Crystal record: Ta2W3CrC6 (Cm)

Ta2W3CrC6 was derived from Ta2W3MoC6 (Cm; itself made from WC by substitution) by replacing Mo by Cr.

Method
Structure relaxed by PBEsol in the program VASP. Relaxed separately: the machine-learned potential PET-OMat-S.

Computing times, on virtual CPUs of a shared server
Method | k-points | One run
PBEsol (VASP) | 8×8×5 | 2.8 min on 6 CPUs
r2SCAN (VASP) | 8×8×5 | 3.1 min on 8 CPUs
PET-OMat-S | n/a | under 1 s on 1 CPU
One run is the wall time to compute the 12-atom cell from scratch, at fixed geometry with those k-points, plus any analysis of its bands, orbitals and charges, which differs between methods.

The density of states is a broadened average over interpolated bands, and can be 20% or more from the value at the Fermi level itself. The orbitals' densities at the program's own Fermi level add up to more than the PBEsol density of states. Two such values in three are over 10% too low, and some by half. The properties listed below are for a state with no moment on Cr. The formation energy's elemental references include diamond-cubic C.

Structure
The crystal is monoclinic (Cm). Its primitive cell in fractional coordinates:
a, b, c = 4.05, 4.05, 7.696 Å; α, β, γ = 97.86°, 97.86°, 87.91°
C 0.5328 0.0254 0.116
C 0.8584 0.3584 0.4336
C 0.1976 0.695 0.7853
C 0.0254 0.5328 0.116
C 0.3584 0.8584 0.4336
C 0.695 0.1976 0.7853
Cr 0.8317 0.8317 0.3259
Ta 0.6666 0.6666 0.6646
Ta 0.1655 0.1655 0.6647
W 0.9991 0.9991 0.0049
W 0.3328 0.3328 0.3318
W 0.5033 0.5033 0.0049

Properties
Formation energy (eV/atom): PBEsol gives −0.168, PET-OMat-S gives −0.153
Volume per atom (Å³): PBEsol gives 10.32, PET-OMat-S gives 10.52
Bulk modulus (GPa): PET-OMat-S gives 336
Density of states within 0.4 eV of E_F (states/eV per atom): PBEsol gives 0.45

It has no band gap in PBEsol, and the states at the Fermi level are mainly W d, Cr d and Ta d.

Stability
At 0 K, PET-OMat-S finds no imaginary vibration in a supercell of 48 atoms.